Relaxed structures: YGaCO

A uniaxial stress strained YGaCO along [1-100]. Positive strain is tensile. Indices refer to the conventional cell of the ordered crystal (R-3m). The atoms and the rest of the lattice relaxed, so that the only stress is the imposed one.

YGaCO (R-3m), -1.5% uniaxial strain along [1-100], relaxed in r2SCAN:
{"group": "C2/m", "cell": {"a": 5.929, "b": 3.484, "c": 10.673, "beta": 100.67}, "sites": [["C", "4i", 0.1173, 0, 0.3503], ["Ga", "4i", 0.2375, 0, 0.715], ["O", "4i", 0.1988, 0.5, 0.1014], ["Y", "2a", 0, 0, 0], ["Y", "2d", 0, 0.5, 0.5]]}

YGaCO (R-3m), -1.5% uniaxial strain along [1-100], relaxed in PBEsol:
{"group": "C2/m", "cell": {"a": 5.901, "b": 3.467, "c": 10.608, "beta": 100.66}, "sites": [["C", "4i", 0.1177, 0, 0.3517], ["Ga", "4i", 0.2373, 0, 0.7136], ["O", "4i", 0.1986, 0.5, 0.1013], ["Y", "2a", 0, 0, 0], ["Y", "2d", 0, 0.5, 0.5]]}

YGaCO (R-3m), -3% uniaxial strain along [1-100], relaxed in r2SCAN:
{"group": "C2/m", "cell": {"a": 5.839, "b": 3.493, "c": 10.714, "beta": 100.43}, "sites": [["C", "4i", 0.1178, 0, 0.3505], ["Ga", "4i", 0.2372, 0, 0.7149], ["O", "4i", 0.197, 0.5, 0.1021], ["Y", "2a", 0, 0, 0], ["Y", "2d", 0, 0.5, 0.5]]}

YGaCO (R-3m), -3% uniaxial strain along [1-100], relaxed in PBEsol:
{"group": "C2/m", "cell": {"a": 5.811, "b": 3.477, "c": 10.652, "beta": 100.4}, "sites": [["C", "4i", 0.1182, 0, 0.3518], ["Ga", "4i", 0.2371, 0, 0.7135], ["O", "4i", 0.1967, 0.5, 0.1019], ["Y", "2a", 0, 0, 0], ["Y", "2d", 0, 0.5, 0.5]]}

YGaCO (R-3m), -4.5% uniaxial strain along [1-100], relaxed in r2SCAN:
{"group": "C2/m", "cell": {"a": 5.748, "b": 3.504, "c": 10.755, "beta": 100.17}, "sites": [["C", "4i", 0.1182, 0, 0.3506], ["Ga", "4i", 0.2372, 0, 0.7148], ["O", "4i", 0.1948, 0.5, 0.1027], ["Y", "2a", 0, 0, 0], ["Y", "2d", 0, 0.5, 0.5]]}

YGaCO (R-3m), -4.5% uniaxial strain along [1-100], relaxed in PBEsol:
{"group": "C2/m", "cell": {"a": 5.721, "b": 3.487, "c": 10.694, "beta": 100.12}, "sites": [["C", "4i", 0.1186, 0, 0.3519], ["Ga", "4i", 0.2373, 0, 0.7135], ["O", "4i", 0.1944, 0.5, 0.1026], ["Y", "2a", 0, 0, 0], ["Y", "2d", 0, 0.5, 0.5]]}

YGaCO (R-3m), -4.5% uniaxial strain along [1-100], other dimensions held, relaxed in r2SCAN:
{"group": "C2/m", "cell": {"a": 5.748, "b": 3.475, "c": 10.614, "beta": 100.4}, "sites": [["C", "4i", 0.1176, 0, 0.3502], ["Ga", "4i", 0.2379, 0, 0.7147], ["O", "4i", 0.1955, 0.5, 0.1024], ["Y", "2a", 0, 0, 0], ["Y", "2d", 0, 0.5, 0.5]]}

YGaCO (R-3m), -4.5% uniaxial strain along [1-100], other dimensions held, relaxed in PBEsol:
{"group": "C2/m", "cell": {"a": 5.721, "b": 3.459, "c": 10.548, "beta": 100.42}, "sites": [["C", "4i", 0.1179, 0, 0.3515], ["Ga", "4i", 0.2381, 0, 0.7134], ["O", "4i", 0.1952, 0.5, 0.1023], ["Y", "2a", 0, 0, 0], ["Y", "2d", 0, 0.5, 0.5]]}
